Relaxed structures: LiTiPb2O6

A uniaxial stress strained LiTiPb2O6 along [1-100]. Positive strain is tensile. Indices refer to the conventional cell of the ordered crystal (R3). The atoms and the rest of the lattice relaxed, so that the only stress is the imposed one.

LiTiPb2O6 (R3), unstable to distortion according to a learned potential, relaxed in PBEsol (VASP):
{"group": "R3", "cell": {"a": 5.443, "c": 14.66}, "sites": [["Li", "3a", 0, 0, 0.9825], ["O", "9b", 0.0019, 0.3972, 0.1915], ["O", "9b", 0.0534, 0.6801, 0.0355], ["Pb", "3a", 0, 0, 0.2499], ["Pb", "3a", 0, 0, 0.7539], ["Ti", "3a", 0, 0, 0.4649]]}

LiTiPb2O6 (R3), -3% uniaxial strain along [1-100], relaxed in r2SCAN (VASP):
10
Lattice="-1.5084 2.747 -4.9247 3.0715 -0.0136 -4.9482 -1.5066 -2.7713 -4.9382" pbc="T T T"
Li 0.087 -0.039 -14.545
Pb 0.018 -0.01 -11.169
O 0.302 -1.659 -7.763
O -1.509 0.547 -7.781
O 1.27 1.076 -7.772
Ti 0.041 -0.008 -6.872
O -1.275 -0.871 -5.459
O 1.401 -0.756 -5.476
O -0.058 1.558 -5.467
Pb 0.013 -0.031 -3.71

LiTiPb2O6 (R3), -3% uniaxial strain along [1-100], relaxed in PBEsol (VASP):
10
Lattice="-1.5073 2.7432 -4.9078 3.0665 -0.0138 -4.9304 -1.5052 -2.7673 -4.9212" pbc="T T T"
Li 0.084 -0.041 -14.475
Pb 0.016 -0.011 -11.125
O -1.508 0.546 -7.76
O 1.266 1.078 -7.751
O 0.302 -1.655 -7.742
Ti 0.04 -0.007 -6.857
O 1.393 -0.749 -5.455
O -1.266 -0.869 -5.44
O -0.063 1.545 -5.447
Pb 0.012 -0.031 -3.698

LiTiPb2O6 (R3), -1.5% uniaxial strain along [1-100], relaxed in r2SCAN (VASP):
10
Lattice="-1.5422 2.736 -4.9176 3.1078 -0.0063 -4.9279 -1.5417 -2.7476 -4.924" pbc="T T T"
Li 0.031 -0.019 -14.526
Pb 0.006 -0.005 -11.139
O 0.297 -1.649 -7.743
O -1.537 0.558 -7.75
O 1.27 1.074 -7.746
Ti 0.019 -0.004 -6.854
O 1.395 -0.744 -5.454
O -1.304 -0.854 -5.446
O -0.061 1.566 -5.449
Pb 0.006 -0.015 -3.694

LiTiPb2O6 (R3), -1.5% uniaxial strain along [1-100], relaxed in PBEsol (VASP):
10
Lattice="-1.5393 2.7328 -4.8965 3.1045 -0.0062 -4.9075 -1.5387 -2.7443 -4.9027" pbc="T T T"
Li 0.041 -0.019 -14.438
Pb 0.007 -0.005 -11.086
O 0.297 -1.645 -7.717
O -1.536 0.556 -7.725
O 1.267 1.075 -7.721
Ti 0.02 -0.003 -6.834
O -1.293 -0.851 -5.422
O 1.388 -0.737 -5.43
O -0.063 1.554 -5.426
Pb 0.006 -0.015 -3.68

LiTiPb2O6 (R3), +1.5% uniaxial strain along [1-100], relaxed in r2SCAN (VASP):
10
Lattice="-1.6056 2.7148 -4.8902 3.186 0.0061 -4.8786 -1.6053 -2.7021 -4.8833" pbc="T T T"
Li -0.034 0.022 -14.412
Pb -0.007 0.006 -11.05
O 0.287 -1.626 -7.69
O -1.592 0.573 -7.684
O 1.275 1.07 -7.686
Ti -0.02 0.005 -6.807
O -1.357 -0.824 -5.41
O 1.388 -0.721 -5.4
O -0.062 1.576 -5.406
Pb -0.006 0.015 -3.655

LiTiPb2O6 (R3), +1.5% uniaxial strain along [1-100], relaxed in PBEsol (VASP):
10
Lattice="-1.6036 2.7109 -4.875 3.1817 0.0055 -4.8636 -1.603 -2.6988 -4.8685" pbc="T T T"
Li -0.04 0.018 -14.357
Pb -0.006 0.005 -11.013
O 0.288 -1.624 -7.67
O -1.589 0.573 -7.662
O 1.273 1.068 -7.667
Ti -0.019 0.004 -6.793
O -1.347 -0.82 -5.391
O 1.379 -0.714 -5.383
O -0.063 1.566 -5.388
Pb -0.006 0.014 -3.645

LiTiPb2O6 (R3), +3% uniaxial strain along [1-100], relaxed in r2SCAN (VASP):
10
Lattice="-1.6397 2.7017 -4.8729 3.2236 0.0086 -4.8507 -1.6377 -2.681 -4.8625" pbc="T T T"
Li -0.081 0.029 -14.328
Pb -0.016 0.006 -10.999
O 0.284 -1.614 -7.666
O 1.275 1.07 -7.657
O -1.621 0.577 -7.648
Ti -0.039 0.006 -6.782
O -1.385 -0.814 -5.39
O 1.384 -0.713 -5.374
O -0.064 1.577 -5.382
Pb -0.013 0.027 -3.633

LiTiPb2O6 (R3), +3% uniaxial strain along [1-100], relaxed in PBEsol (VASP):
10
Lattice="-1.6366 2.6996 -4.8639 3.2201 0.0102 -4.8418 -1.6346 -2.6758 -4.8518" pbc="T T T"
Li -0.082 0.035 -14.308
Pb -0.013 0.01 -10.976
O 0.283 -1.612 -7.649
O -1.616 0.581 -7.631
O 1.276 1.066 -7.642
Ti -0.037 0.008 -6.773
O -1.374 -0.806 -5.376
O 1.375 -0.704 -5.361
O -0.062 1.57 -5.369
Pb -0.013 0.028 -3.629

LiTiPb2O6 (R3), +3% uniaxial strain along [1-100], other dimensions held, relaxed in r2SCAN (VASP):
10
Lattice="-1.6207 2.7254 -4.8981 3.2415 0 -4.8981 -1.6207 -2.7254 -4.8981" pbc="T T T"
Li -0.017 -0.004 -14.509
Pb 0.018 -0.01 -11.096
O 0.285 -1.643 -7.695
O -1.591 0.585 -7.679
O 1.314 1.054 -7.689
Ti -0.008 -0.003 -6.823
O -1.371 -0.819 -5.422
O 1.399 -0.749 -5.414
O -0.029 1.576 -5.419
Pb -0.001 0.013 -3.671

LiTiPb2O6 (R3), +3% uniaxial strain along [1-100], other dimensions held, relaxed in PBEsol (VASP):
10
Lattice="-1.6186 2.7218 -4.8855 3.2371 0 -4.8855 -1.6186 -2.7218 -4.8855" pbc="T T T"
Li -0.015 -0.001 -14.478
Pb 0.018 -0.01 -11.065
O 0.282 -1.643 -7.675
O -1.588 0.586 -7.658
O 1.314 1.048 -7.67
Ti -0.007 -0.003 -6.81
O -1.361 -0.814 -5.404
O 1.389 -0.743 -5.397
O -0.028 1.567 -5.402
Pb -0.001 0.013 -3.664
